Relaxed structures: CdMnSeTe

In CdMnSeTe, every Mn atom was replaced by Co, Ni or Zn. Each began in the structure of CdMnSeTe, and the atoms and the lattice relaxed within its symmetry.

CdCoSeTe (Cm), held on the lattice of CdMnSeTe, spin-polarized, relaxed in PBEsol:
{"group": "Cm", "cell": {"a": 7.398, "b": 4.348, "c": 7.526, "beta": 109.03}, "sites": [["Cd", "2a", 0.0014, 0.5, 0.5097], ["Co", "2a", 0.4971, 0.5, 0.9873], ["Se", "2a", 0.3847, 0.5, 0.6528], ["Te", "2a", 0.3668, 0, 0.1002]]}
